Relaxed structures: Cd8AlZn15S24

A second Al atom was put on Zn sites at different distances from the first, in Al-doped CdZn2S3. All runs used one cell of 48 atoms, in which the atoms and the lattice relaxed.

Cd8AlZn15S24 (P3m1), spin-polarized, relaxed in r2SCAN:
{"group": "P3m1", "cell": {"a": 7.837, "c": 19.508}, "sites": [["Al", "1a", 0, 0, 0.3375], ["Cd", "1a", 0, 0, 0.6705], ["Cd", "1c", "2/3", "1/3", 0.1679], ["Cd", "3d", 0.0013, 0.5006, 0.6697], ["Cd", "3d", 0.1659, 0.3318, 0.1677], ["S", "1a", 0, 0, 0.1137], ["S", "1a", 0, 0, 0.4551], ["S", "1a", 0, 0, 0.7998], ["S", "1c", "2/3", "1/3", 0.2989], ["S", "1c", "2/3", "1/3", 0.6163], ["S", "1c", "2/3", "1/3", 0.9576], ["S", "3d", 0.0001, 0.5001, 0.7994], ["S", "3d", 0.0004, 0.5002, 0.115], ["S", "3d", 0.1629, 0.3259, 0.3009], ["S", "3d", 0.166, 0.332, 0.6146], ["S", "3d", 0.1669, 0.3338, 0.9576], ["S", "3d", 0.5007, 0.0013, 0.4585], ["Zn", "1a", 0, 0, 0.9938], ["Zn", "1c", "2/3", "1/3", 0.498], ["Zn", "1c", "2/3", "1/3", 0.8374], ["Zn", "3d", 0.1669, 0.3339, 0.8375], ["Zn", "3d", 0.1691, 0.3382, 0.4963], ["Zn", "3d", 0.5001, 0.0001, 0.9948], ["Zn", "3d", 0.5027, 0.0054, 0.3393]]}

Cd8AlZn15S24 (P3m1), spin-polarized, relaxed in PBEsol:
{"group": "P3m1", "cell": {"a": 7.784, "c": 19.347}, "sites": [["Al", "1a", 0, 0, 0.3367], ["Cd", "1a", 0, 0, 0.6704], ["Cd", "1c", "2/3", "1/3", 0.168], ["Cd", "3d", 0.0012, 0.5006, 0.6697], ["Cd", "3d", 0.1659, 0.3319, 0.1678], ["S", "1a", 0, 0, 0.1141], ["S", "1a", 0, 0, 0.4558], ["S", "1a", 0, 0, 0.7997], ["S", "1c", "2/3", "1/3", 0.2987], ["S", "1c", "2/3", "1/3", 0.6166], ["S", "1c", "2/3", "1/3", 0.9578], ["S", "3d", 0.0001, 0.5001, 0.7993], ["S", "3d", 0.0004, 0.5002, 0.1153], ["S", "3d", 0.1644, 0.3288, 0.3004], ["S", "3d", 0.166, 0.3321, 0.615], ["S", "3d", 0.1669, 0.3338, 0.9577], ["S", "3d", 0.5007, 0.0014, 0.4586], ["Zn", "1a", 0, 0, 0.9938], ["Zn", "1c", "2/3", "1/3", 0.4979], ["Zn", "1c", "2/3", "1/3", 0.8372], ["Zn", "3d", 0.1669, 0.3339, 0.8372], ["Zn", "3d", 0.1689, 0.3378, 0.4962], ["Zn", "3d", 0.5001, 0.0001, 0.9949], ["Zn", "3d", 0.5026, 0.0053, 0.339]]}

Cd8AlZn15S24 (P3m1), spin-polarized, relaxed in r2SCAN+D3(BJ):
{"group": "P3m1", "cell": {"a": 7.792, "c": 19.426}, "sites": [["Al", "1a", 0, 0, 0.3373], ["Cd", "1a", 0, 0, 0.6707], ["Cd", "1c", "2/3", "1/3", 0.1682], ["Cd", "3d", 0.0014, 0.5007, 0.6699], ["Cd", "3d", 0.1659, 0.3319, 0.1681], ["S", "1a", 0, 0, 0.1136], ["S", "1a", 0, 0, 0.4551], ["S", "1a", 0, 0, 0.7999], ["S", "1c", "2/3", "1/3", 0.2989], ["S", "1c", "2/3", "1/3", 0.6161], ["S", "1c", "2/3", "1/3", 0.9576], ["S", "3d", 0.0001, 0.5001, 0.7994], ["S", "3d", 0.0004, 0.5002, 0.1148], ["S", "3d", 0.1632, 0.3264, 0.3009], ["S", "3d", 0.166, 0.3319, 0.6144], ["S", "3d", 0.1669, 0.3338, 0.9575], ["S", "3d", 0.5007, 0.0014, 0.4584], ["Zn", "1a", 0, 0, 0.9938], ["Zn", "1c", "2/3", "1/3", 0.4979], ["Zn", "1c", "2/3", "1/3", 0.8375], ["Zn", "3d", 0.167, 0.3339, 0.8376], ["Zn", "3d", 0.169, 0.338, 0.4961], ["Zn", "3d", 0.5001, 0.0001, 0.9948], ["Zn", "3d", 0.5025, 0.005, 0.3392]]}

Cd4AlZn7S12 (Cm), close pair, relaxed in r2SCAN:
{"group": "Cm", "cell": {"a": 13.554, "b": 7.86, "c": 19.612, "beta": 90.05}, "sites": [["Al", "2a", 0.1629, 0, 0.6638], ["Al", "2a", 0.3348, 0, 0.5051], ["Cd", "2a", 0.166, 0, 0.3289], ["Cd", "2a", 0.1666, 0.5, 0.3277], ["Cd", "2a", 0.3319, 0, 0.8333], ["Cd", "2a", 0.3336, 0.5, 0.8325], ["Cd", "4b", 0.084, 0.2507, 0.8328], ["Cd", "4b", 0.4179, 0.2493, 0.3289], ["S", "2a", 0.1654, 0, 0.8864], ["S", "2a", 0.167, 0.5, 0.8861], ["S", "2a", 0.1672, 0.5, 0.1991], ["S", "2a", 0.1675, 0, 0.2003], ["S", "2a", 0.1675, 0.5, 0.5432], ["S", "2a", 0.1694, 0, 0.5447], ["S", "2a", 0.327, 0, 0.6992], ["S", "2a", 0.3334, 0.5, 0.7009], ["S", "2a", 0.3334, 0, 0.3898], ["S", "2a", 0.3342, 0, 0.0421], ["S", "2a", 0.3342, 0.5, 0.3833], ["S", "2a", 0.3345, 0.5, 0.042], ["S", "4b", 0.0839, 0.2452, 0.6991], ["S", "4b", 0.0839, 0.25, 0.0423], ["S", "4b", 0.0847, 0.2503, 0.3853], ["S", "4b", 0.4148, 0.2458, 0.5415], ["S", "4b", 0.4165, 0.2495, 0.8852], ["S", "4b", 0.4169, 0.2495, 0.2], ["Zn", "2a", 0.167, 0, 0.0057], ["Zn", "2a", 0.1674, 0.5, 0.0056], ["Zn", "2a", 0.168, 0.5, 0.6635], ["Zn", "2a", 0.3306, 0.5, 0.5003], ["Zn", "2a", 0.3342, 0, 0.1613], ["Zn", "2a", 0.3342, 0.5, 0.1615], ["Zn", "4b", 0.0835, 0.2579, 0.5024], ["Zn", "4b", 0.0838, 0.2501, 0.1617], ["Zn", "4b", 0.4138, 0.2539, 0.6628], ["Zn", "4b", 0.4172, 0.25, 0.0049]]}

Cd4AlZn7S12 (Cm), close pair, relaxed in PBEsol:
{"group": "Cm", "cell": {"a": 13.472, "b": 7.806, "c": 19.444, "beta": 90.08}, "sites": [["Al", "2a", 0.1653, 0, 0.4948], ["Al", "2a", 0.3376, 0, 0.3351], ["Cd", "2a", 0.1664, 0.5, 0.1676], ["Cd", "2a", 0.1683, 0, 0.1675], ["Cd", "2a", 0.3334, 0.5, 0.672], ["Cd", "2a", 0.3338, 0, 0.671], ["Cd", "4b", 0.0819, 0.2498, 0.6711], ["Cd", "4b", 0.4161, 0.2506, 0.1671], ["S", "2a", 0.1657, 0.5, 0.9581], ["S", "2a", 0.1659, 0.5, 0.6173], ["S", "2a", 0.1659, 0, 0.958], ["S", "2a", 0.1661, 0, 0.6117], ["S", "2a", 0.1668, 0.5, 0.2986], ["S", "2a", 0.1716, 0, 0.3005], ["S", "2a", 0.3321, 0, 0.4554], ["S", "2a", 0.3324, 0.5, 0.4571], ["S", "2a", 0.3326, 0, 0.7997], ["S", "2a", 0.3328, 0.5, 0.8007], ["S", "2a", 0.3329, 0.5, 0.1142], ["S", "2a", 0.3344, 0, 0.1139], ["S", "4b", 0.083, 0.2497, 0.8001], ["S", "4b", 0.0836, 0.2491, 0.1152], ["S", "4b", 0.0843, 0.2482, 0.4584], ["S", "4b", 0.4153, 0.2501, 0.6153], ["S", "4b", 0.4163, 0.25, 0.9578], ["S", "4b", 0.4168, 0.2483, 0.2999], ["Zn", "2a", 0.1659, 0, 0.8383], ["Zn", "2a", 0.1659, 0.5, 0.8382], ["Zn", "2a", 0.169, 0.5, 0.4996], ["Zn", "2a", 0.3317, 0.5, 0.3367], ["Zn", "2a", 0.3328, 0.5, 0.9944], ["Zn", "2a", 0.3331, 0, 0.9942], ["Zn", "4b", 0.083, 0.25, 0.9953], ["Zn", "4b", 0.0859, 0.254, 0.3371], ["Zn", "4b", 0.4162, 0.2501, 0.838], ["Zn", "4b", 0.4163, 0.2568, 0.4975]]}

Cd4AlZn7S12 (Cm), close pair, relaxed in r2SCAN+D3(BJ):
{"group": "Cm", "cell": {"a": 13.468, "b": 7.812, "c": 19.535, "beta": 90.06}, "sites": [["Al", "2a", 0.1656, 0, 0.4945], ["Al", "2a", 0.3377, 0, 0.3361], ["Cd", "2a", 0.1662, 0.5, 0.1678], ["Cd", "2a", 0.1683, 0, 0.1673], ["Cd", "2a", 0.3332, 0.5, 0.6723], ["Cd", "2a", 0.3338, 0, 0.6713], ["Cd", "4b", 0.0821, 0.2486, 0.6713], ["Cd", "4b", 0.4159, 0.2511, 0.1678], ["S", "2a", 0.1654, 0.5, 0.958], ["S", "2a", 0.1654, 0.5, 0.6165], ["S", "2a", 0.1658, 0, 0.9579], ["S", "2a", 0.1666, 0, 0.6098], ["S", "2a", 0.1667, 0.5, 0.299], ["S", "2a", 0.1731, 0, 0.3008], ["S", "2a", 0.3311, 0, 0.4551], ["S", "2a", 0.3324, 0, 0.7998], ["S", "2a", 0.3325, 0.5, 0.4567], ["S", "2a", 0.3327, 0.5, 0.801], ["S", "2a", 0.3328, 0.5, 0.1137], ["S", "2a", 0.3348, 0, 0.1135], ["S", "4b", 0.083, 0.2496, 0.8002], ["S", "4b", 0.0834, 0.2492, 0.1148], ["S", "4b", 0.0851, 0.2462, 0.4582], ["S", "4b", 0.4152, 0.2502, 0.6145], ["S", "4b", 0.416, 0.25, 0.9577], ["S", "4b", 0.4164, 0.2458, 0.3008], ["Zn", "2a", 0.1657, 0, 0.8387], ["Zn", "2a", 0.1657, 0.5, 0.8387], ["Zn", "2a", 0.1694, 0.5, 0.4995], ["Zn", "2a", 0.3322, 0.5, 0.3364], ["Zn", "2a", 0.3325, 0.5, 0.9944], ["Zn", "2a", 0.333, 0, 0.9943], ["Zn", "4b", 0.0828, 0.25, 0.9953], ["Zn", "4b", 0.0862, 0.2538, 0.3372], ["Zn", "4b", 0.4161, 0.2502, 0.8384], ["Zn", "4b", 0.4165, 0.2573, 0.4974]]}

Cd4AlZn7S12 (P3m1), middle pair, relaxed in r2SCAN:
{"group": "P3m1", "cell": {"a": 7.844, "c": 19.607}, "sites": [["Al", "1a", 0, 0, 0.3363], ["Al", "1c", "2/3", "1/3", 0.4962], ["Cd", "1a", 0, 0, 0.6728], ["Cd", "1c", "2/3", "1/3", 0.1662], ["Cd", "3d", 0.0026, 0.5013, 0.6708], ["Cd", "3d", 0.1655, 0.331, 0.1676], ["S", "1a", 0, 0, 0.1132], ["S", "1a", 0, 0, 0.4541], ["S", "1a", 0, 0, 0.8012], ["S", "1c", "2/3", "1/3", 0.2978], ["S", "1c", "2/3", "1/3", 0.6115], ["S", "1c", "2/3", "1/3", 0.9581], ["S", "3d", 0.0015, 0.5008, 0.1147], ["S", "3d", 0.1631, 0.3262, 0.3014], ["S", "3d", 0.1656, 0.3311, 0.615], ["S", "3d", 0.167, 0.334, 0.9577], ["S", "3d", 0.5003, 0.0007, 0.7998], ["S", "3d", 0.5044, 0.0088, 0.4585], ["Zn", "1a", 0, 0, 0.9938], ["Zn", "1c", "2/3", "1/3", 0.8387], ["Zn", "3d", 0.0003, 0.5001, 0.9951], ["Zn", "3d", 0.166, 0.332, 0.4977], ["Zn", "3d", 0.1671, 0.3342, 0.8384], ["Zn", "3d", 0.5034, 0.0067, 0.3368]]}

Cd4AlZn7S12 (P3m1), middle pair, relaxed in PBEsol:
{"group": "P3m1", "cell": {"a": 7.798, "c": 19.427}, "sites": [["Al", "1a", 0, 0, 0.3347], ["Al", "1c", "2/3", "1/3", 0.4966], ["Cd", "1a", 0, 0, 0.6729], ["Cd", "1c", "2/3", "1/3", 0.1668], ["Cd", "3d", 0.0035, 0.5017, 0.6707], ["Cd", "3d", 0.1654, 0.3308, 0.1675], ["S", "1a", 0, 0, 0.1133], ["S", "1a", 0, 0, 0.4544], ["S", "1a", 0, 0, 0.8011], ["S", "1c", "2/3", "1/3", 0.2982], ["S", "1c", "2/3", "1/3", 0.6135], ["S", "1c", "2/3", "1/3", 0.9582], ["S", "3d", 0.0011, 0.5006, 0.1152], ["S", "3d", 0.1647, 0.3294, 0.3004], ["S", "3d", 0.1653, 0.3306, 0.6155], ["S", "3d", 0.1671, 0.3342, 0.9578], ["S", "3d", 0.5003, 0.0006, 0.7996], ["S", "3d", 0.5027, 0.0053, 0.4587], ["Zn", "1a", 0, 0, 0.9934], ["Zn", "1c", "2/3", "1/3", 0.8382], ["Zn", "3d", 0, 0.5, 0.9952], ["Zn", "3d", 0.1661, 0.3321, 0.4975], ["Zn", "3d", 0.1672, 0.3344, 0.8379], ["Zn", "3d", 0.5026, 0.0052, 0.3369]]}

Cd4AlZn7S12 (P3m1), middle pair, relaxed in r2SCAN+D3(BJ):
{"group": "P3m1", "cell": {"a": 7.795, "c": 19.528}, "sites": [["Al", "1a", 0, 0, 0.3365], ["Al", "1c", "2/3", "1/3", 0.4956], ["Cd", "1a", 0, 0, 0.673], ["Cd", "1c", "2/3", "1/3", 0.1664], ["Cd", "3d", 0.0018, 0.5009, 0.671], ["Cd", "3d", 0.1654, 0.3308, 0.1683], ["S", "1a", 0, 0, 0.113], ["S", "1a", 0, 0, 0.4541], ["S", "1a", 0, 0, 0.8012], ["S", "1c", "2/3", "1/3", 0.2976], ["S", "1c", "2/3", "1/3", 0.6109], ["S", "1c", "2/3", "1/3", 0.9582], ["S", "3d", 0.0018, 0.5009, 0.1146], ["S", "3d", 0.1634, 0.3267, 0.3014], ["S", "3d", 0.1657, 0.3314, 0.6148], ["S", "3d", 0.167, 0.334, 0.9577], ["S", "3d", 0.5004, 0.0007, 0.7999], ["S", "3d", 0.5042, 0.0084, 0.458], ["Zn", "1a", 0, 0, 0.9939], ["Zn", "1c", "2/3", "1/3", 0.8389], ["Zn", "3d", 0.0003, 0.5001, 0.9953], ["Zn", "3d", 0.1659, 0.3318, 0.4975], ["Zn", "3d", 0.1671, 0.3342, 0.8385], ["Zn", "3d", 0.5033, 0.0066, 0.3365]]}

Cd4AlZn7S12 (P3m1), far pair, relaxed in r2SCAN:
{"group": "P3m1", "cell": {"a": 7.819, "c": 19.699}, "sites": [["Al", "1a", 0, 0, 0.3383], ["Al", "1a", 0, 0, 0.9863], ["Cd", "1a", 0, 0, 0.6694], ["Cd", "1c", "2/3", "1/3", 0.1691], ["Cd", "3d", 0.0015, 0.5008, 0.6695], ["Cd", "3d", 0.1597, 0.3193, 0.1691], ["S", "1a", 0, 0, 0.1002], ["S", "1a", 0, 0, 0.4556], ["S", "1a", 0, 0, 0.7983], ["S", "1c", "2/3", "1/3", 0.3003], ["S", "1c", "2/3", "1/3", 0.617], ["S", "1c", "2/3", "1/3", 0.957], ["S", "3d", 0.0036, 0.5018, 0.1156], ["S", "3d", 0.1634, 0.3269, 0.3032], ["S", "3d", 0.1653, 0.3305, 0.9551], ["S", "3d", 0.1662, 0.3324, 0.6146], ["S", "3d", 0.5003, 0.0006, 0.7988], ["S", "3d", 0.501, 0.0019, 0.4602], ["Zn", "1c", "2/3", "1/3", 0.4995], ["Zn", "1c", "2/3", "1/3", 0.8371], ["Zn", "3d", 0.1673, 0.3345, 0.8343], ["Zn", "3d", 0.1688, 0.3376, 0.4969], ["Zn", "3d", 0.5026, 0.0052, 0.9982], ["Zn", "3d", 0.5031, 0.0063, 0.3417]]}

Cd4AlZn7S12 (P3m1), far pair, relaxed in PBEsol:
{"group": "P3m1", "cell": {"a": 7.788, "c": 19.463}, "sites": [["Al", "1a", 0, 0, 0.3372], ["Al", "1a", 0, 0, 0.9889], ["Cd", "1a", 0, 0, 0.6695], ["Cd", "1c", "2/3", "1/3", 0.17], ["Cd", "3d", 0.0012, 0.5006, 0.6694], ["Cd", "3d", 0.1634, 0.3269, 0.1688], ["S", "1a", 0, 0, 0.1058], ["S", "1a", 0, 0, 0.4561], ["S", "1a", 0, 0, 0.799], ["S", "1c", "2/3", "1/3", 0.3002], ["S", "1c", "2/3", "1/3", 0.6171], ["S", "1c", "2/3", "1/3", 0.9568], ["S", "3d", 0.0011, 0.5006, 0.1158], ["S", "3d", 0.1645, 0.3289, 0.3013], ["S", "3d", 0.1659, 0.3317, 0.9565], ["S", "3d", 0.1662, 0.3324, 0.6152], ["S", "3d", 0.5, 0.0001, 0.7991], ["S", "3d", 0.5008, 0.0015, 0.4598], ["Zn", "1c", "2/3", "1/3", 0.4987], ["Zn", "1c", "2/3", "1/3", 0.8362], ["Zn", "3d", 0.167, 0.3341, 0.8345], ["Zn", "3d", 0.1687, 0.3375, 0.4966], ["Zn", "3d", 0.5026, 0.0053, 0.3405], ["Zn", "3d", 0.5028, 0.0056, 0.9973]]}

Cd4AlZn7S12 (P3m1), far pair, relaxed in r2SCAN+D3(BJ) (doubtful: this method may have relaxed the cell to another structure than the given one):
{"group": "P3m1", "cell": {"a": 7.67, "c": 19.916}, "sites": [["Al", "1a", 0, 0, 0.3418], ["Al", "1a", 0, 0, 0.9692], ["Cd", "1a", 0, 0, 0.6718], ["Cd", "1c", "2/3", "1/3", 0.1638], ["Cd", "3d", 0.0005, 0.5002, 0.6693], ["Cd", "3d", 0.1346, 0.2692, 0.171], ["S", "1a", 0, 0, 0.0758], ["S", "1a", 0, 0, 0.4581], ["S", "1a", 0, 0, 0.7985], ["S", "1c", "2/3", "1/3", 0.2983], ["S", "1c", "2/3", "1/3", 0.6156], ["S", "1c", "2/3", "1/3", 0.9589], ["S", "3d", 0.0185, 0.5092, 0.1195], ["S", "3d", 0.165, 0.33, 0.3096], ["S", "3d", 0.1656, 0.3311, 0.6144], ["S", "3d", 0.1711, 0.3422, 0.949], ["S", "3d", 0.5014, 0.0027, 0.4615], ["S", "3d", 0.5026, 0.0053, 0.7955], ["Zn", "1c", "2/3", "1/3", 0.5004], ["Zn", "1c", "2/3", "1/3", 0.8412], ["Zn", "3d", 0.1683, 0.3365, 0.498], ["Zn", "3d", 0.1712, 0.3424, 0.8325], ["Zn", "3d", 0.5019, 0.0039, 0.0044], ["Zn", "3d", 0.5047, 0.0094, 0.3441]]}
